WMo2CrO8 (Cmm2)

The starting structure is that of WCrO4 (Cmmm), with half of the Cr replaced by Mo and half of the W replaced by Mo in one ordered arrangement.

Quantum ESPRESSO relaxed the cell in PBEsol, with GBRV 1.5 ultrasoft PBEsol pseudopotentials, cutoffs of 50 Ry for the orbitals and 400 Ry for the density, and Gaussian smearing of 0.1 eV.

Computing times, on virtual CPUs of a shared server
Method | k-points | One run
PBEsol (Quantum ESPRESSO) | 6×6×6 | 3.7 min on 16 CPUs
r2SCAN (VASP) | 6×6×6 | not given
One run is the wall time to compute the 12-atom cell from scratch, at fixed geometry with those k-points, plus any analysis of its bands, orbitals and charges, which differs between methods.

The crystal is orthorhombic, Cmm2 (No. 35), with a = 6.721 Å, b = 6.764 Å, c = 5.553 Å. Its sites are O 4e (0, 0.224, 0.248), 4d (0.294, 0, 0.005), 4e (0, 0.204, 0.751), 4d (0.287, 0, 0.497); Cr 2b (0, 1/2, 0.268); Mo 2b (0, 1/2, 0.735), 2a (0, 0, 0.474); W 2a (0, 0, 0.021).

PBEsol often misses the gap of magnetic compounds like this one. The spins were started parallel, and another order may lie lower. The machine-learned potential PET-OMat-S has no result, as it relaxes the crystal to another structure.